Relaxed structures: Ga6AlAs7

In Ga6AlAs7, every As atom was replaced by N or Sb. Each began in the structure of Ga6AlAs7, and the atoms and the lattice relaxed within its symmetry.

Ga6AlAs7 (I-4m2), relaxed in r2SCAN:
{"group": "I-4m2", "cell": {"a": 4.012, "c": 39.605}, "sites": [["Al", "2a", 0, 0, 0], ["As", "2c", 0, 0.5, 0.25], ["As", "4f", 0, 0.5, 0.1072], ["As", "4f", 0, 0.5, 0.5357], ["As", "4f", 0, 0.5, 0.6786], ["Ga", "4e", 0, 0, 0.1429], ["Ga", "4e", 0, 0, 0.2857], ["Ga", "4e", 0, 0, 0.4285]]}

Ga6AlAs7 (I-4m2), relaxed in PBEsol:
{"group": "I-4m2", "cell": {"a": 4.009, "c": 39.524}, "sites": [["Al", "2a", 0, 0, 0], ["As", "2c", 0, 0.5, 0.25], ["As", "4f", 0, 0.5, 0.1073], ["As", "4f", 0, 0.5, 0.5358], ["As", "4f", 0, 0.5, 0.6786], ["Ga", "4e", 0, 0, 0.1429], ["Ga", "4e", 0, 0, 0.2857], ["Ga", "4e", 0, 0, 0.4284]]}

Ga6AlN7 (I-4m2), relaxed in PBEsol:
{"group": "I-4m2", "cell": {"a": 3.17, "c": 31.327}, "sites": [["Al", "2a", 0, 0, 0], ["Ga", "4e", 0, 0, 0.1419], ["Ga", "4e", 0, 0, 0.286], ["Ga", "4e", 0, 0, 0.4302], ["N", "2c", 0, 0.5, 0.25], ["N", "4f", 0, 0.5, 0.1059], ["N", "4f", 0, 0.5, 0.5335], ["N", "4f", 0, 0.5, 0.678]]}

Ga6AlSb7 (I-4m2), relaxed in PBEsol:
{"group": "I-4m2", "cell": {"a": 4.334, "c": 42.663}, "sites": [["Al", "2a", 0, 0, 0], ["Ga", "4e", 0, 0, 0.1431], ["Ga", "4e", 0, 0, 0.2856], ["Ga", "4e", 0, 0, 0.4281], ["Sb", "2c", 0, 0.5, 0.25], ["Sb", "4f", 0, 0.5, 0.1075], ["Sb", "4f", 0, 0.5, 0.5361], ["Sb", "4f", 0, 0.5, 0.6787]]}
